Relaxed structures: Pb2ZrNbO6

A uniaxial stress strained Pb2ZrNbO6 along [001]. Positive strain is tensile. The atoms and the rest of the lattice relaxed, so that the only stress is the imposed one.

Pb2ZrNbO6 (P4/mmm), -0.75% uniaxial strain along [001], relaxed in PBE (VASP):
{"group": "P4/mmm", "cell": {"a": 4.144, "c": 8.216}, "sites": [["Nb", "1c", 0.5, 0.5, 0], ["O", "2e", 0, 0.5, 0.5], ["O", "2f", 0, 0.5, 0], ["O", "2h", 0.5, 0.5, 0.2433], ["Pb", "2g", 0, 0, 0.2503], ["Zr", "1d", 0.5, 0.5, 0.5]]}

Pb2ZrNbO6 (P4/mmm), -1.5% uniaxial strain along [001], relaxed in PBE (VASP):
{"group": "P4/mmm", "cell": {"a": 4.153, "c": 8.154}, "sites": [["Nb", "1c", 0.5, 0.5, 0], ["O", "2e", 0, 0.5, 0.5], ["O", "2f", 0, 0.5, 0], ["O", "2h", 0.5, 0.5, 0.2433], ["Pb", "2g", 0, 0, 0.2499], ["Zr", "1d", 0.5, 0.5, 0.5]]}

Pb2ZrNbO6 (P4/mmm), -2.25% uniaxial strain along [001], relaxed in PBE (VASP):
{"group": "P4/mmm", "cell": {"a": 4.162, "c": 8.092}, "sites": [["Nb", "1c", 0.5, 0.5, 0], ["O", "2e", 0, 0.5, 0.5], ["O", "2f", 0, 0.5, 0], ["O", "2h", 0.5, 0.5, 0.2433], ["Pb", "2g", 0, 0, 0.2493], ["Zr", "1d", 0.5, 0.5, 0.5]]}

Pb2ZrNbO6 (P4/mmm), -2.25% uniaxial strain along [001], other dimensions held, relaxed in PBE (VASP):
{"group": "P4/mmm", "cell": {"a": 4.136, "c": 8.092}, "sites": [["Nb", "1c", 0.5, 0.5, 0], ["O", "2e", 0, 0.5, 0.5], ["O", "2f", 0, 0.5, 0], ["O", "2h", 0.5, 0.5, 0.2435], ["Pb", "2g", 0, 0, 0.25], ["Zr", "1d", 0.5, 0.5, 0.5]]}
